Computed properties of NbWMo2 (Cmm2)

The starting structure is that of W (Im-3m), with 1/2 of the W replaced by Mo and 1/4 of the W replaced by Nb in one ordered arrangement.

How was it computed?
The DFT code relaxed the cell in PBE, with the DFT code's soft PAW datasets, plane waves to 420 eV, Gaussian smearing of 0.1 eV. A copy was also relaxed with the machine-learned potential PET-MAD-S 1.6.

Computing times, on virtual CPUs of a shared Intel Xeon (Granite Rapids) server
Method | k-points | One run
PBE | 14×14×4 | 2 min on 1 CPU
r2SCAN+rVV10 | 14×14×4 | 88 s on 1 CPU
PET-MAD-S 1.6 | n/a | under 1 s on 1 CPU
One run is the wall time to compute the 4-atom cell from scratch, at fixed geometry with those k-points, plus any analysis of its bands, orbitals and charges, which differs between methods.

The density of states is a broadened average over interpolated bands, and can be 20% or more from the value at the Fermi level itself. The Fermi velocity is from interpolated bands, which at times puts it 10 to 20% too low.

Where are the atoms?
The crystal is orthorhombic (Cmm2). Its primitive cell in fractional coordinates:
a, b, c = 2.77, 2.77, 9.063 Å; α, β, γ = 90°, 90°, 109.64°
Nb 0 0 0.9991
Mo 0.5 0.5 0.7436
Mo 0 0 0.5008
W 0.5 0.5 0.2565

What does the calculation predict?
Formation energy (eV/atom): PBE gives −0.054, PET-MAD-S 1.6 gives −0.026
Volume per atom (Å³): PBE gives 16.38, PET-MAD-S 1.6 gives 16.35
Bulk modulus (GPa): PBE gives 247, PET-MAD-S 1.6 gives 179
Density of states at E_F (states/eV per atom): PBE gives 0.48
Shear modulus (GPa): PBE gives 110, PET-MAD-S 1.6 gives 88
Debye temperature from elasticity (K): PBE gives 398, PET-MAD-S 1.6 gives 356
Highest phonon at Γ (cm⁻¹): PBE gives 245, PET-MAD-S 1.6 gives 219
Mean Fermi velocity (10⁵ m/s): PBE gives 6.9

It has no band gap in PBE, and the states at the Fermi level are mainly Mo d and Nb d.

What is known of its stability?
At 0 K, PBE finds no imaginary vibration at the zone centre.